Relaxed structures: Sr12Si8Sb15Se

A second Se atom was put on Sb sites at different distances from the first, in Se-doped Sr3Si2Sb4. All runs used one cell of 36 atoms, in which the atoms and the lattice relaxed.

Sr12Si8Sb15Se (P1), relaxed in r2SCAN:
36
Lattice="-9.7088 0.0003 0.1131 -4.8544 9.0615 0.0754 -1.207 -0.0275 -13.2512" pbc="T T T"
Si -13.024 5.802 -12.02
Sb -4.549 3.522 -11.716
Sr -2.283 1.027 -11.591
Sr -7.123 1.198 -11.526
Sr -7.129 5.697 -11.531
Sb -9.624 7.879 -11.459
Sb -14.353 7.896 -11.417
Sb -9.729 3.518 -11.28
Si -10.969 5.799 -10.833
Si -10.228 3.247 -8.746
Se -1.822 1.293 -8.324
Sb -11.559 5.442 -8.287
Sb -6.895 1.086 -8.212
Sr -4.39 3.251 -8.232
Sr -9.265 7.901 -8.156
Sr -14.186 7.867 -8.115
Sb -6.964 5.439 -8.037
Si -8.187 3.172 -7.525
Si -7.555 5.833 -5.496
Sr -1.652 1.273 -5.019
Sb -8.806 3.575 -5.011
Sr -6.518 1.077 -4.881
Sb -8.839 7.951 -4.883
Sr -11.372 5.782 -4.795
Sb -13.901 7.934 -4.834
Sb -4.23 3.577 -4.747
Si -5.499 5.834 -4.315
Si -4.809 3.208 -2.202
Sb -6.065 5.467 -1.778
Sb -1.438 1.141 -1.676
Sb -6.139 1.13 -1.573
Sr -8.643 3.296 -1.552
Sr -8.635 7.817 -1.547
Sr -13.509 7.983 -1.496
Sb -11.217 5.487 -1.302
Si -2.755 3.214 -1.014

Sr12Si8Sb15Se (P1), relaxed in PBEsol:
36
Lattice="-9.5663 0.0022 0.1328 -4.785 8.9569 0.0849 -1.1602 -0.027 -13.0607" pbc="T T T"
Si -12.821 5.746 -11.831
Sb -4.472 3.479 -11.511
Sr -2.226 1.03 -11.42
Sr -7.002 5.653 -11.359
Sr -6.996 1.22 -11.345
Sb -9.459 7.83 -11.283
Sb -14.12 7.846 -11.225
Sb -9.549 3.481 -11.128
Si -10.774 5.747 -10.641
Si -10.069 3.208 -8.602
Se -1.79 1.24 -8.202
Sb -6.777 1.027 -8.085
Sr -4.306 3.19 -8.104
Sb -11.384 5.397 -8.109
Sr -13.978 7.747 -7.97
Sr -9.087 7.818 -8.022
Sb -6.841 5.367 -7.942
Si -8.035 3.117 -7.377
Si -7.443 5.785 -5.414
Sr -1.613 1.292 -4.969
Sb -8.67 3.542 -4.878
Sr -6.408 1.083 -4.796
Sb -8.699 7.904 -4.784
Sb -4.142 3.537 -4.699
Sr -11.19 5.741 -4.702
Sb -13.679 7.885 -4.742
Si -5.395 5.782 -4.23
Si -4.75 3.153 -2.171
Sb -1.414 1.084 -1.67
Sb -5.99 5.401 -1.708
Sb -6.049 1.069 -1.53
Sr -8.515 3.232 -1.498
Sr -8.506 7.689 -1.505
Sr -13.312 7.873 -1.449
Sb -11.04 5.423 -1.288
Si -2.702 3.157 -0.984

Sr6Si4Sb7Se (P1), close pair, relaxed in r2SCAN:
36
Lattice="-9.6634 0.0089 0.1308 -4.8392 9.081 0.121 -1.177 -0.0804 -13.2147" pbc="T T T"
Si -13.034 5.751 -11.904
Sb -4.562 3.448 -11.641
Sr -2.289 0.973 -11.542
Sr -7.084 1.152 -11.507
Sr -7.09 5.657 -11.442
Sb -9.67 3.455 -11.269
Sb -9.617 7.819 -11.339
Sb -14.293 7.879 -11.297
Si -10.92 5.709 -10.822
Si -10.024 3.213 -8.728
Se -11.339 5.266 -8.356
Se -1.772 1.379 -8.278
Sb -6.806 1.094 -8.223
Sr -4.314 3.313 -8.2
Sb -6.848 5.511 -7.999
Sr -9.333 7.754 -8.049
Sr -14.172 8.018 -8.022
Si -8.018 3.208 -7.443
Si -7.568 5.852 -5.455
Sr -1.658 1.263 -4.977
Sb -8.809 3.581 -4.961
Sr -6.512 1.092 -4.883
Sb -13.833 7.935 -4.765
Sb -8.842 7.967 -4.812
Sb -4.242 3.584 -4.732
Sr -11.336 5.764 -4.656
Si -5.51 5.842 -4.269
Si -4.766 3.213 -2.17
Sb -6.014 5.473 -1.72
Sb -6.088 1.119 -1.576
Sb -1.422 1.111 -1.649
Sr -8.583 3.291 -1.564
Sr -8.597 7.803 -1.488
Sr -13.427 7.993 -1.418
Sb -11.129 5.491 -1.2
Si -2.711 3.198 -0.977

Sr6Si4Sb7Se (P1), close pair, relaxed in PBEsol:
36
Lattice="-9.5294 0.0072 0.1489 -4.7711 8.9613 0.1075 -1.1331 -0.0478 -13.0143" pbc="T T T"
Si -12.834 5.725 -11.734
Sr -2.226 1.016 -11.352
Sb -4.482 3.442 -11.43
Sr -6.969 1.216 -11.326
Sr -6.971 5.648 -11.281
Sb -9.453 7.812 -11.185
Sb -9.494 3.456 -11.12
Sb -14.069 7.855 -11.129
Si -10.725 5.695 -10.643
Si -9.894 3.187 -8.584
Se -11.192 5.231 -8.163
Sb -6.69 1.069 -8.096
Se -1.74 1.32 -8.138
Sr -4.213 3.261 -8.062
Sb -6.73 5.432 -7.895
Sr -9.158 7.686 -7.94
Sr -13.932 7.875 -7.904
Si -7.89 3.167 -7.3
Si -7.428 5.804 -5.365
Sr -1.619 1.288 -4.919
Sr -6.393 1.098 -4.794
Sb -8.651 3.552 -4.835
Sb -4.144 3.54 -4.679
Sr -11.163 5.717 -4.656
Sb -13.616 7.889 -4.7
Sb -8.701 7.909 -4.732
Si -5.379 5.789 -4.181
Si -4.736 3.143 -2.139
Sb -5.966 5.393 -1.656
Sb -1.416 1.046 -1.635
Sb -6.025 1.043 -1.533
Sr -8.482 3.213 -1.502
Sr -8.488 7.652 -1.461
Sr -13.26 7.861 -1.401
Sb -10.992 5.411 -1.22
Si -2.683 3.132 -0.952

Sr6Si4Sb7Se (P-1), middle pair, relaxed in r2SCAN:
{"group": "P-1", "cell": {"a": 9.656, "b": 10.236, "c": 13.235, "alpha": 88.47, "beta": 85.46, "gamma": 61.9}, "sites": [["Sb", "2i", 0.066, 0.1257, 0.1286], ["Sb", "2i", 0.1644, 0.3901, 0.8895], ["Sb", "2i", 0.1881, 0.3991, 0.3664], ["Sb", "2i", 0.299, 0.609, 0.1414], ["Sb", "2i", 0.3361, 0.6023, 0.6182], ["Sb", "2i", 0.4213, 0.8862, 0.3769], ["Sb", "2i", 0.4472, 0.8736, 0.8749], ["Se", "2i", 0.0383, 0.1383, 0.6265], ["Si", "2i", 0.0928, 0.356, 0.0815], ["Si", "2i", 0.2102, 0.6422, 0.334], ["Si", "2i", 0.2936, 0.357, 0.1734], ["Si", "2i", 0.4067, 0.6499, 0.4283], ["Sr", "2i", 0.0459, 0.1367, 0.381], ["Sr", "2i", 0.0684, 0.1155, 0.8752], ["Sr", "2i", 0.197, 0.3561, 0.6274], ["Sr", "2i", 0.3108, 0.6315, 0.8758], ["Sr", "2i", 0.4383, 0.8724, 0.6252], ["Sr", "2i", 0.4412, 0.8637, 0.1257]]}

Sr6Si4Sb7Se (P-1), middle pair, relaxed in PBEsol:
{"group": "P-1", "cell": {"a": 9.518, "b": 10.108, "c": 13.042, "alpha": 87.49, "beta": 85.74, "gamma": 61.92}, "sites": [["Sb", "2i", 0.0622, 0.5983, 0.3788], ["Sb", "2i", 0.0897, 0.6077, 0.8611], ["Sb", "2i", 0.1899, 0.8791, 0.1295], ["Sb", "2i", 0.3087, 0.1089, 0.376], ["Sb", "2i", 0.323, 0.1205, 0.8754], ["Sb", "2i", 0.4162, 0.3978, 0.6313], ["Sb", "2i", 0.4442, 0.3905, 0.1129], ["Se", "2i", 0.1763, 0.8662, 0.6257], ["Si", "2i", 0.0577, 0.3473, 0.4296], ["Si", "2i", 0.1495, 0.6429, 0.6669], ["Si", "2i", 0.3488, 0.3545, 0.8257], ["Si", "2i", 0.4474, 0.6459, 0.0807], ["Sr", "2i", 0.0565, 0.6351, 0.1223], ["Sr", "2i", 0.1825, 0.8595, 0.382], ["Sr", "2i", 0.1845, 0.8819, 0.8746], ["Sr", "2i", 0.3028, 0.1408, 0.1255], ["Sr", "2i", 0.3095, 0.1277, 0.6255], ["Sr", "2i", 0.4492, 0.3521, 0.373]]}

Sr6Si4Sb7Se (P1), far pair, relaxed in r2SCAN:
36
Lattice="-9.6543 -0.0002 0.1179 -4.8269 9.0219 0.059 -1.193 -0.0001 -13.1905" pbc="T T T"
Si -12.932 5.797 -12.006
Sb -4.496 3.507 -11.671
Sr -2.251 1.037 -11.527
Sr -7.078 1.222 -11.468
Sr -7.078 5.67 -11.468
Sb -14.272 7.886 -11.391
Sb -9.538 7.886 -11.428
Sb -9.659 3.506 -11.264
Si -10.878 5.797 -10.812
Si -10.184 3.233 -8.714
Se -1.82 1.278 -8.264
Sb -11.495 5.447 -8.264
Sb -6.855 1.065 -8.184
Sr -4.361 3.242 -8.198
Sr -14.112 7.821 -8.08
Sr -9.182 7.891 -8.119
Sb -6.92 5.416 -8.008
Si -8.14 3.152 -7.488
Si -7.51 5.831 -5.463
Sb -8.772 3.581 -4.962
Sr -6.481 1.105 -4.872
Sr -1.654 1.329 -4.932
Sb -4.19 3.581 -4.783
Sr -11.308 5.805 -4.814
Sb -13.85 7.965 -4.795
Sb -8.766 7.966 -4.835
Si -5.452 5.831 -4.282
Si -4.823 3.151 -2.257
Sb -6.041 5.416 -1.737
Sb -6.108 1.065 -1.561
Se -1.487 1.277 -1.599
Sr -8.601 3.242 -1.546
Sr -8.504 7.821 -1.548
Sr -13.435 7.892 -1.51
Sb -11.122 5.447 -1.363
Si -2.778 3.232 -1.031

Sr6Si4Sb7Se (P1), far pair, relaxed in PBEsol:
36
Lattice="-9.5193 0.0002 0.1398 -4.7598 8.9102 0.0703 -1.1442 -0.0006 -13.0019" pbc="T T T"
Si -12.732 5.733 -11.818
Sb -4.42 3.46 -11.477
Sr -2.191 1.037 -11.359
Sr -6.951 1.236 -11.29
Sr -6.951 5.62 -11.289
Sb -14.043 7.824 -11.191
Sb -9.378 7.824 -11.246
Sb -9.481 3.46 -11.101
Si -10.689 5.733 -10.621
Si -10.025 3.181 -8.561
Sb -6.738 0.999 -8.059
Se -1.785 1.222 -8.131
Sr -4.277 3.169 -8.086
Sb -11.323 5.388 -8.091
Sr -9.008 7.793 -7.981
Sb -6.795 5.333 -7.91
Sr -13.914 7.698 -7.93
Si -7.989 3.087 -7.335
Si -7.402 5.78 -5.381
Sr -1.619 1.345 -4.858
Sr -6.378 1.112 -4.789
Sb -8.641 3.549 -4.828
Sb -4.116 3.549 -4.748
Sr -11.139 5.763 -4.718
Sb -13.638 7.912 -4.7
Sb -8.639 7.911 -4.734
Si -5.356 5.781 -4.195
Si -4.769 3.088 -2.241
Sb -5.963 5.334 -1.667
Se -1.453 1.223 -1.585
Sb -6.02 0.999 -1.519
Sr -8.481 3.169 -1.491
Sr -8.362 7.699 -1.506
Sr -13.269 7.793 -1.455
Sb -10.953 5.389 -1.346
Si -2.732 3.182 -1.014
